Relaxed structures: Y2Sc3N5

In Y2Sc3N5, every Sc atom was replaced by Al, Ga or In. Each began in the structure of Y2Sc3N5, and the atoms and the lattice relaxed within its symmetry.

Y2Sc3N5 (Immm), relaxed in r2SCAN (VASP):
{"group": "Immm", "cell": {"a": 3.301, "b": 4.69, "c": 16.536}, "sites": [["N", "2b", 0, 0.5, 0.5], ["N", "4j", 0, 0.5, 0.0992], ["N", "4j", 0, 0.5, 0.2929], ["Sc", "2c", 0, 0, 0.5], ["Sc", "4i", 0, 0, 0.2987], ["Y", "4i", 0, 0, 0.1018]]}

Y2Al3N5 (Immm), unstable to distortion according to a learned potential, relaxed in r2SCAN (VASP):
{"group": "Immm", "cell": {"a": 3.093, "b": 4.608, "c": 15.613}, "sites": [["Al", "2c", 0, 0, 0.5], ["Al", "4i", 0, 0, 0.2985], ["N", "2b", 0, 0.5, 0.5], ["N", "4j", 0, 0.5, 0.0968], ["N", "4j", 0, 0.5, 0.2815], ["Y", "4i", 0, 0, 0.106]]}

Y2Ga3N5 (Immm), unstable to distortion according to a learned potential, relaxed in r2SCAN (VASP):
{"group": "Immm", "cell": {"a": 3.175, "b": 4.677, "c": 15.831}, "sites": [["Ga", "2c", 0, 0, 0.5], ["Ga", "4i", 0, 0, 0.2983], ["N", "2b", 0, 0.5, 0.5], ["N", "4j", 0, 0.5, 0.0975], ["N", "4j", 0, 0.5, 0.2841], ["Y", "4i", 0, 0, 0.1054]]}

Y2In3N5 (Immm), relaxed in PBEsol (ABINIT):
{"group": "Immm", "cell": {"a": 3.357, "b": 4.795, "c": 16.568}, "sites": [["In", "2c", 0, 0, 0.5], ["In", "4i", 0, 0, 0.2994], ["N", "2b", 0, 0.5, 0.5], ["N", "4j", 0, 0.5, 0.0999], ["N", "4j", 0, 0.5, 0.2957], ["Y", "4i", 0, 0, 0.1025]]}

Y2In3N5 (Immm), relaxed in PBE (SIESTA):
{"group": "Immm", "cell": {"a": 3.404, "b": 4.864, "c": 16.819}, "sites": [["In", "2c", 0, 0, 0.5], ["In", "4i", 0, 0, 0.299], ["N", "2b", 0, 0.5, 0.5], ["N", "4j", 0, 0.5, 0.1001], ["N", "4j", 0, 0.5, 0.2966], ["Y", "4i", 0, 0, 0.1021]]}

Y2In3N5 (Immm), held on the lattice of Y2Sc3N5, relaxed in r2SCAN (VASP):
{"group": "Immm", "cell": {"a": 3.301, "b": 4.69, "c": 16.536}, "sites": [["In", "2c", 0, 0, 0.5], ["In", "4i", 0, 0, 0.2996], ["N", "2b", 0, 0.5, 0.5], ["N", "4j", 0, 0.5, 0.0998], ["N", "4j", 0, 0.5, 0.2953], ["Y", "4i", 0, 0, 0.1025]]}

Y2In3N5 (Immm), held on the lattice of Y2Sc3N5, relaxed in PBEsol (ABINIT):
{"group": "Immm", "cell": {"a": 3.272, "b": 4.649, "c": 16.39}, "sites": [["In", "2c", 0, 0, 0.5], ["In", "4i", 0, 0, 0.2999], ["N", "2b", 0, 0.5, 0.5], ["N", "4j", 0, 0.5, 0.0997], ["N", "4j", 0, 0.5, 0.2954], ["Y", "4i", 0, 0, 0.1027]]}
